Relaxed structures: PbHfO3

The crystal structure of PbHfO3 was changed from Pm-3m to Pnma or Amm2. The composition was held, and the atoms and the lattice relaxed within each structure's symmetry.

PbHfO3 (Pnma), relaxed in PBE (VASP):
{"group": "Pnma", "cell": {"a": 5.851, "b": 8.259, "c": 5.843}, "sites": [["Hf", "4a", 0, 0, 0], ["O", "4c", 0.0079, 0.75, 0.062], ["O", "8d", 0.2213, 0.5326, 0.7211], ["Pb", "4c", 0.0142, 0.25, 0.4947]]}

PbHfO3 (Amm2), unstable to distortion according to a learned potential, relaxed in PBE (VASP):
{"group": "Amm2", "cell": {"a": 4.145, "b": 5.869, "c": 5.985}, "sites": [["Hf", "2b", 0.5, 0, 0.5128], ["O", "2a", 0, 0, 0.5521], ["O", "4e", 0.5, 0.2373, 0.7927], ["Pb", "2a", 0, 0, 0.9567]]}
